Relaxed structures: Hf2TiIrSi4

The amount of Zr in Hf2TiIrSi4 was varied, by putting it in place of one Hf atom (site 1 of 2) in cells of 32 and 16 atoms. In each cell the atoms and the lattice relaxed.

Zr substituting for Hf (site 1 of 2) in Hf2TiIrSi4 (Pm), 12.5% Zr, relaxed in r2SCAN (VASP):
32
Lattice="0 -6.3984 -5.032 0 -6.7809 5.0139 -7.5611 0.1912 -5.0229" pbc="T T T"
Si -5.667 -6.655 -6.882
Si -5.668 -9.936 -5.682
Hf -3.78 -5.193 -5.716
Si -5.67 -3.341 -5.681
Ir -5.662 -7.434 -4.435
Ir -1.89 -7.446 -4.44
Ir -5.671 -0.856 -4.431
Si -3.778 -9.345 -4.29
Si -3.783 -2.756 -4.281
Si -3.777 -6.286 -3.318
Si 0 -6.278 -3.323
Ti -5.668 -11.031 -3.099
Ti -5.668 -4.453 -3.093
Ti -1.894 -4.442 -3.09
Si -5.67 -6.856 -1.859
Si -1.894 -6.846 -1.859
Hf -3.779 -8.663 -1.809
Zr 0 -8.657 -1.817
Hf -3.782 -2.073 -1.8
Hf 0 -11.978 -0.707
Si -1.894 -10.127 -0.659
Hf -3.781 -5.384 -0.693
Hf 0 -5.379 -0.697
Si -1.892 -3.532 -0.658
Ir -1.899 -7.625 0.588
Si 0 -9.541 0.731
Si 0 -2.952 0.729
Si -3.784 -6.478 1.705
Si 0 -6.483 1.699
Ti -1.893 -4.644 1.93
Hf 0 -8.855 3.207
Si -1.891 -7.047 3.164

Zr substituting for Hf (site 1 of 2) in Hf2TiIrSi4 (Pm), 12.5% Zr, relaxed in PBEsol (Quantum ESPRESSO):
32
Lattice="0 -6.3327 -5.0121 0 -6.7275 5.0148 -7.5454 0.1974 -5.0134" pbc="T T T"
Si -5.656 -6.583 -6.855
Si -5.658 -9.839 -5.664
Hf -3.771 -5.142 -5.693
Si -5.658 -3.306 -5.668
Ir -5.652 -7.354 -4.424
Ir -1.887 -7.366 -4.424
Ir -5.659 -0.836 -4.425
Si -3.772 -9.254 -4.26
Si -3.773 -2.724 -4.261
Si -3.77 -6.222 -3.303
Si 0 -6.217 -3.308
Ti -5.657 -10.93 -3.083
Ti -5.656 -4.409 -3.087
Ti -1.889 -4.4 -3.084
Hf -3.772 -8.582 -1.786
Zr 0 -8.575 -1.793
Si -5.659 -6.789 -1.842
Si -1.889 -6.781 -1.841
Hf -3.774 -2.052 -1.787
Hf 0 -11.873 -0.682
Si -1.887 -10.036 -0.65
Hf -3.775 -5.34 -0.679
Hf 0 -5.335 -0.683
Si -1.888 -3.503 -0.655
Ir -1.893 -7.551 0.59
Si 0 -2.925 0.745
Si 0 -9.451 0.75
Si -3.776 -6.42 1.71
Si 0 -6.425 1.704
Ti -1.889 -4.606 1.926
Hf 0 -8.781 3.222
Si -1.886 -6.986 3.172

Zr substituting for Hf (site 1 of 2) in Hf2TiIrSi4 (Pm), 25% Zr, relaxed in r2SCAN (VASP):
16
Lattice="-3.7808 0.1918 -5.028 -3.7808 -0.1918 5.028 3.7808 6.5977 0.0086" pbc="T T T"
Si -3.781 0.312 -3.319
Ti -1.893 2.151 -3.087
Zr 0 4.528 -1.799
Si -1.896 6.339 -1.842
Si 1.896 6.339 -1.842
Hf -3.781 1.206 -0.689
Hf 0 1.208 -0.687
Si -1.894 3.055 -0.645
Ir -1.895 5.548 0.612
Ir 1.895 5.548 0.612
Si -3.781 3.639 0.741
Si 0 3.643 0.75
Si -3.781 0.112 1.709
Ti -1.888 1.959 1.941
Hf 0 4.332 3.232
Si -1.887 2.864 4.383

Zr substituting for Hf (site 1 of 2) in Hf2TiIrSi4 (Pm), 25% Zr, relaxed in PBEsol (Quantum ESPRESSO):
16
Lattice="-3.7755 0.195 -5.0161 -3.7755 -0.195 5.0161 3.7755 6.5311 0.002" pbc="T T T"
Si -3.775 0.311 -3.311
Ti -1.891 2.13 -3.09
Zr 0 4.484 -1.795
Si -1.892 6.276 -1.837
Si 1.892 6.276 -1.837
Hf -3.776 1.19 -0.685
Hf 0 1.191 -0.684
Si -1.89 3.025 -0.653
Ir -1.892 5.494 0.598
Ir 1.892 5.494 0.598
Si -3.776 3.604 0.746
Si 0 3.612 0.749
Si -3.776 0.111 1.705
Ti -1.884 1.935 1.926
Hf 0 4.283 3.224
Si -1.886 2.83 4.363
